Trigonal CaInAsSe from first principles

CaInAsSe was built from CdInAsSe (R3m) by replacing Cd by Ca.

Method
The geometry is from r2SCAN (our DFT code, 500 eV cutoff) under symmetry constraints. Single-point runs followed with the hybrid HSE06 (VASP) and RPA@r2SCAN (VASP). Values from PBEsol (our DFT code) follow a separate relaxation.

Computing times, on virtual CPUs of a shared Intel Xeon server
Method | k-points | One run
r2SCAN (our DFT code) | 10×10×10 | 3.6 min on 1 CPU
PBEsol (our DFT code) | 10×10×10 | 2.2 min on 1 CPU
LAK (VASP) | 10×10×10 | not given
TASK (VASP) | 10×10×10 | not given
HSE06 (VASP) | 5×5×5 | not given
RPA@r2SCAN (VASP) | n/a | not given
One run is the wall time to compute the 4-atom cell from scratch, at fixed geometry with those k-points, plus any analysis of its bands, orbitals and charges, which differs between methods. The RPA's time for a cell covers about twenty starts of its program, on the primitive cell and several k-meshes, which count as one run.

The RPA's numerical error is about 5 meV per atom in a crystal with a clear gap and 15 in one without, or at times three times that, so it doesn't resolve smaller differences.

Structure
The crystal is trigonal, R3m (No. 160, hexagonal axes), with a = 4.411 Å, c = 22.694 Å. Its sites are As 3a (0, 0, 0.1285); Se 3a (0, 0, 0.6167); Ca 3a (0, 0, 0.9993); In 3a (0, 0, 0.4980). Ca has 1 As at 2.93 and 3 Se at 2.78 Å; In has 3 As at 2.68 and 1 Se at 2.69 Å.

Stability
At 0 K, PBEsol finds almost no stiffness against one strain.

Properties
Property | Method and value
Band gap (eV) | r2SCAN gives 0.73, HSE06 gives 1.00, PBEsol gives 0.38
Formation energy (eV/atom) | r2SCAN gives −1.092, PBEsol gives −0.855, RPA@r2SCAN gives −1.007
Volume per atom (Å³) | r2SCAN gives 31.87, PBEsol gives 31.31
Bulk modulus (GPa) | r2SCAN gives 43
Harmonic-mean electron mass (m_e) | r2SCAN gives 0.075
Shear modulus (GPa) | r2SCAN gives 7
Highest TO phonon at Γ (cm⁻¹) | PBEsol gives 220

In r2SCAN the gap is nearly direct; the valence edge is mainly As p. TASK in the program VASP disagrees on the band gap, giving 1.31 eV.